Crystal record: KRb3Tl2I6 (C2)

KRb3Tl2I6 was derived from K2TlI3 (Immm) by replacing 75% of the K by Rb in an ordered pattern.

Method
r2SCAN: meta-GGA DFT, gave the structure
HSE06: hybrid DFT, at the r2SCAN geometry
PBEsol: plane-wave DFT, relaxed for itself

Computing times, on virtual CPUs of a shared AMD EPYC server
Method | k-points | One run
r2SCAN | 4×4×4 | 2 min on 2 CPUs
PBEsol | 4×4×4 | 2.1 min on 1 CPU
r2SCAN+SOC | 4×4×4 | 3.6 min on 8 CPUs
HSE06 | 2×2×2 | 55 s on 2 CPUs
One run is the wall time to compute the 12-atom cell from scratch, at fixed geometry with those k-points, plus any analysis of its bands, orbitals and charges, which differs between methods.

Spin-orbit coupling is left out of the properties listed below, though the crystal holds I and Tl. The formation energy's elemental references include the I2 molecule.

Properties
Property | r2SCAN | HSE06 | PBEsol
Band gap (eV) | 3.80 | 4.15 | 3.22
Formation energy (eV/atom) | −1.517 | n/a | −1.338
Volume per atom (Å³) | 47.29 | n/a | 44.88
Bulk modulus (GPa) | n/a | n/a | 13
Mean electronic permittivity | 3.33 | n/a | 3.74

In r2SCAN the gap is nearly direct in this ordered cell; the valence edge is mainly I p and Tl s; the conduction edge is mainly Tl p.

Stability
At 0 K, r2SCAN finds no imaginary vibration at the zone centre.

Structure
{"space_group": "C2 (No. 5)", "abc_angstrom": [8.856, 15.353, 8.851], "angles": [90, 109.41, 90], "sites": [["K", "2b", 0, 0.8331, 0.5], ["Rb", "2a", 0, 0.3318, 0], ["Rb", "2a", 0, 0.6649, 0], ["Rb", "2b", 0, 0.1685, 0.5], ["I", "4c", 0.255, 0.4966, 0.2542], ["I", "4c", 0.2562, 0.1637, 0.256], ["I", "4c", 0.2427, 0.8403, 0.2517], ["Tl", "2a", 0, 0.0006, 0], ["Tl", "2b", 0, 0.4998, 0.5]]}